Relaxed structures: CsH

One point defect at a time was put into CsH: H vacancy; Cs vacancy. The perfect cell has 36 atoms. Its lattice was held, and the atoms relaxed.

CsH (P63/mmc), relaxed in r2SCAN (our DFT code):
{"group": "P6_3/mmc", "cell": {"a": 4.376, "c": 7.606}, "sites": [["Cs", "2c", "1/3", "2/3", 0.25], ["H", "2a", 0, 0, 0]]}

CsH (P63/mmc), relaxed in PBEsol (our DFT code):
{"group": "P6_3/mmc", "cell": {"a": 4.3, "c": 7.398}, "sites": [["Cs", "2c", "1/3", "2/3", 0.25], ["H", "2a", 0, 0, 0]]}

CsH (P63/mmc), relaxed in PBEsol+D3(BJ) (GPAW):
{"group": "P6_3/mmc", "cell": {"a": 4.194, "c": 7.201}, "sites": [["Cs", "2d", "1/3", "2/3", 0.75], ["H", "2a", 0, 0, 0]]}

CsH (P63/mmc), relaxed in GAM (VASP):
{"group": "P6_3/mmc", "cell": {"a": 4.478, "c": 7.787}, "sites": [["Cs", "2c", "1/3", "2/3", 0.25], ["H", "2a", 0, 0, 0]]}

A neutral H vacancy in CsH (P63/mmc), 36-atom cell, spin-polarized, relaxed in r2SCAN (our DFT code):
{"group": "R-3m", "cell": {"a": 13.128, "c": 22.817}, "sites": [["Cs", "18h", 0.1031, 0.5515, 0.5808], ["Cs", "18h", 0.1105, 0.5553, 0.9165], ["Cs", "18h", 0.1109, 0.2218, 0.5837], ["H", "3b", 0, 0, 0.5], ["H", "6c", 0, 0, 0.1658], ["H", "6c", 0, 0, 0.3325], ["H", "18f", 0, 0.3351, 0], ["H", "18g", 0, 0.3314, 0.5]]}

A neutral H vacancy in CsH (P63/mmc), 36-atom cell, spin-polarized, relaxed in PBEsol (our DFT code):
{"group": "R-3m", "cell": {"a": 12.9, "c": 22.193}, "sites": [["Cs", "18h", 0.1027, 0.5513, 0.5806], ["Cs", "18h", 0.1106, 0.5553, 0.9163], ["Cs", "18h", 0.1109, 0.2217, 0.5838], ["H", "3b", 0, 0, 0.5], ["H", "6c", 0, 0, 0.1652], ["H", "6c", 0, 0, 0.3323], ["H", "18f", 0, 0.335, 0], ["H", "18g", 0, 0.3313, 0.5]]}

A neutral H vacancy in CsH (P63/mmc), 36-atom cell, spin-polarized, relaxed in PBEsol+D3(BJ) (GPAW):
{"group": "R-3m", "cell": {"a": 12.582, "c": 21.604}, "sites": [["Cs", "18h", 0.1044, 0.5522, 0.581], ["Cs", "18h", 0.1107, 0.5554, 0.9164], ["Cs", "18h", 0.1108, 0.2216, 0.5837], ["H", "3b", 0, 0, 0.5], ["H", "6c", 0, 0, 0.1648], ["H", "6c", 0, 0, 0.3324], ["H", "18f", 0, 0.3338, 0], ["H", "18g", 0, 0.3315, 0.5]]}

A neutral Cs vacancy in CsH (P63/mmc), 36-atom cell, relaxed in r2SCAN (our DFT code):
{"group": "R3m", "cell": {"a": 13.128, "c": 22.817}, "sites": [["Cs", "3a", 0, 0, 0.3059], ["Cs", "3a", 0, 0, 0.6407], ["Cs", "9b", 0.2145, 0.1073, 0.1327], ["Cs", "9b", 0.2188, 0.1094, 0.4756], ["Cs", "9b", 0.2197, 0.1099, 0.8083], ["Cs", "18c", 0.0036, 0.3293, 0.9719], ["H", "9b", 0.0887, 0.5443, 0.7274], ["H", "9b", 0.089, 0.5445, 0.5472], ["H", "9b", 0.1101, 0.5551, 0.0568], ["H", "9b", 0.1107, 0.2214, 0.7211], ["H", "9b", 0.1107, 0.2214, 0.2232], ["H", "9b", 0.111, 0.5555, 0.2241]]}

A neutral Cs vacancy in CsH (P63/mmc), 36-atom cell, relaxed in PBEsol (our DFT code):
{"group": "R3m", "cell": {"a": 12.9, "c": 22.193}, "sites": [["Cs", "3a", 0, 0, 0.3057], ["Cs", "3a", 0, 0, 0.6406], ["Cs", "9b", 0.2144, 0.1072, 0.1326], ["Cs", "9b", 0.2185, 0.1092, 0.4759], ["Cs", "9b", 0.2198, 0.1099, 0.8083], ["Cs", "18c", 0.0033, 0.3409, 0.6386], ["H", "9b", 0.0878, 0.5439, 0.7279], ["H", "9b", 0.0887, 0.5443, 0.5467], ["H", "9b", 0.1106, 0.2212, 0.2234], ["H", "9b", 0.1107, 0.2214, 0.7208], ["H", "9b", 0.1107, 0.5554, 0.2242], ["H", "9b", 0.111, 0.2221, 0.3903]]}

A neutral Cs vacancy in CsH (P63/mmc), 36-atom cell, relaxed in PBEsol+D3(BJ) (GPAW):
{"group": "R3m", "cell": {"a": 12.582, "c": 21.604}, "sites": [["Cs", "3a", 0, 0, 0.3056], ["Cs", "3a", 0, 0, 0.6407], ["Cs", "9b", 0.2144, 0.1072, 0.1323], ["Cs", "9b", 0.2185, 0.1093, 0.4757], ["Cs", "9b", 0.2195, 0.1098, 0.8088], ["Cs", "18c", 0.0035, 0.3296, 0.9719], ["H", "9b", 0.0904, 0.5452, 0.7269], ["H", "9b", 0.0913, 0.5456, 0.5479], ["H", "9b", 0.1104, 0.5552, 0.0568], ["H", "9b", 0.1106, 0.2212, 0.223], ["H", "9b", 0.1107, 0.2214, 0.7212], ["H", "9b", 0.111, 0.222, 0.5575]]}

A neutral Cs vacancy in CsH (P63/mmc), 36-atom cell, relaxed in GAM (VASP):
{"group": "R3m", "cell": {"a": 13.435, "c": 23.361}, "sites": [["Cs", "3a", 0, 0, 0.3058], ["Cs", "3a", 0, 0, 0.6409], ["Cs", "9b", 0.2147, 0.1074, 0.1331], ["Cs", "9b", 0.2193, 0.1096, 0.4753], ["Cs", "9b", 0.2196, 0.1098, 0.8083], ["Cs", "18c", 0.0036, 0.3286, 0.9719], ["H", "9b", 0.0881, 0.544, 0.5469], ["H", "9b", 0.0883, 0.5442, 0.7278], ["H", "9b", 0.1106, 0.5553, 0.0569], ["H", "9b", 0.1106, 0.5553, 0.2237], ["H", "9b", 0.1107, 0.2215, 0.2236], ["H", "9b", 0.1108, 0.2215, 0.7209]]}
